Relaxed structures: CoSi2

Films of CoSi2 with (111) faces were cut to different thicknesses. Each has the bulk's composition, and bare surfaces. The in-plane lattice was held at the bulk's, and all atoms relaxed.

The (111) surface of CoSi2 (Fm-3m), 9.3 Å film, relaxed in PBE (Quantum ESPRESSO):
9
Lattice="3.7897 0 0 -1.8949 3.282 0 0 0 20.7361" pbc="T T F"
Si 0 0 6.535
Co 1.895 1.094 7.218
Si 0 2.188 8.044
Si 1.895 1.094 9.531
Co 0 2.188 10.368
Si 0 0 11.205
Si 0 2.188 12.692
Co 0 0 13.518
Si 1.895 1.094 14.201

The (111) surface of CoSi2 (Fm-3m), 12.4 Å film, relaxed in PBE (Quantum ESPRESSO):
12
Lattice="3.7897 0 0 -1.8949 3.282 0 0 0 23.8306" pbc="T T F"
Si 0 0 6.636
Co 1.895 1.094 7.303
Si 0 2.188 8.058
Si 1.895 1.094 9.599
Co 0 2.188 10.388
Si 0 0 11.122
Si 0 2.188 12.708
Co 0 0 13.443
Si 1.895 1.094 14.232
Si 0 0 15.772
Co 1.895 1.094 16.528
Si 0 2.188 17.195

The (111) surface of CoSi2 (Fm-3m), 15.5 Å film, relaxed in PBE (Quantum ESPRESSO):
15
Lattice="3.7897 0 0 -1.8949 3.282 0 0 0 26.925" pbc="T T F"
Si 0 0 6.599
Co 1.895 1.094 7.269
Si 0 2.188 8.053
Si 1.895 1.094 9.571
Co 0 2.188 10.381
Si 0 0 11.141
Si 0 2.188 12.696
Co 0 0 13.462
Si 1.895 1.094 14.229
Si 0 0 15.784
Co 1.895 1.094 16.544
Si 0 2.188 17.354
Si 1.895 1.094 18.872
Co 0 2.188 19.656
Si 0 0 20.326

The (111) surface of CoSi2 (Fm-3m), 18.6 Å film, relaxed in PBE (Quantum ESPRESSO):
18
Lattice="3.7897 0 0 -1.8949 3.282 0 0 0 30.0194" pbc="T T F"
Si 0 0 6.569
Co 1.895 1.094 7.251
Si 0 2.188 8.045
Si 1.895 1.094 9.556
Co 0 2.188 10.368
Si 0 0 11.145
Si 0 2.188 12.685
Co 0 0 13.468
Si 1.895 1.094 14.231
Si 0 0 15.788
Co 1.895 1.094 16.551
Si 0 2.188 17.334
Si 1.895 1.094 18.874
Co 0 2.188 19.652
Si 0 0 20.464
Si 0 2.188 21.975
Co 0 0 22.768
Si 1.895 1.094 23.451
